Computed properties of Gd3TiC (Pm-3m)

Gd3TiC was built from Gd3AlC (Pm-3m) by replacing Al by Ti.

VASP relaxed the cell in PBE, with PBE PAW potentials (C, Ti_sv, Gd), a 520 eV cutoff, Gaussian smearing of 0.1 eV. A copy was also relaxed with the machine-learned potential SevenNet-0.

Computing times, on virtual CPUs of a shared server
Method | k-points | One run
PBE (VASP) | 8×8×8 | 2.6 min on 12 CPUs
SevenNet-0 | n/a | under 1 s on 1 CPU
One run is the wall time to compute the 5-atom cell from scratch, at fixed geometry with those k-points, plus any analysis of its bands, orbitals and charges, which differs between methods.

The density of states is a broadened average over interpolated bands, and can be 20% or more from the value at the Fermi level itself. The formation energy's elemental references include diamond-cubic C. PBE: Without U the 4f levels lie too near the Fermi level. The spins were started parallel, and another order may lie lower.

The crystal is cubic (Pm-3m). Its primitive cell in JSON:
{"lattice_angstrom": [[5.0067, 0.0, 0.0], [0.0, 5.0067, 0.0], [0.0, 0.0, 5.0067]], "species": ["C", "Ti", "Gd", "Gd", "Gd"], "fractional": [[0.5, 0.5, 0.5], [0.0, 0.0, 0.0], [0.5, 0.5, 0.0], [0.5, 0.0, 0.5], [0.0, 0.5, 0.5]]}

Formation energy (eV/atom): PBE gives 0.091, SevenNet-0 gives 0.058
Spin moment per atom (μB): PBE gives 5.08
Volume per atom (Å³): PBE gives 25.10, SevenNet-0 gives 25.10
Bulk modulus (GPa): SevenNet-0 gives 63
Density of states at E_F (states/eV per atom): PBE gives 1.12

It has no band gap in PBE, and the states at the Fermi level are mainly Ti d and Gd d.

At 0 K, SevenNet-0 finds no imaginary vibration in a supercell of 40 atoms. In PBE it is unstable against its elements.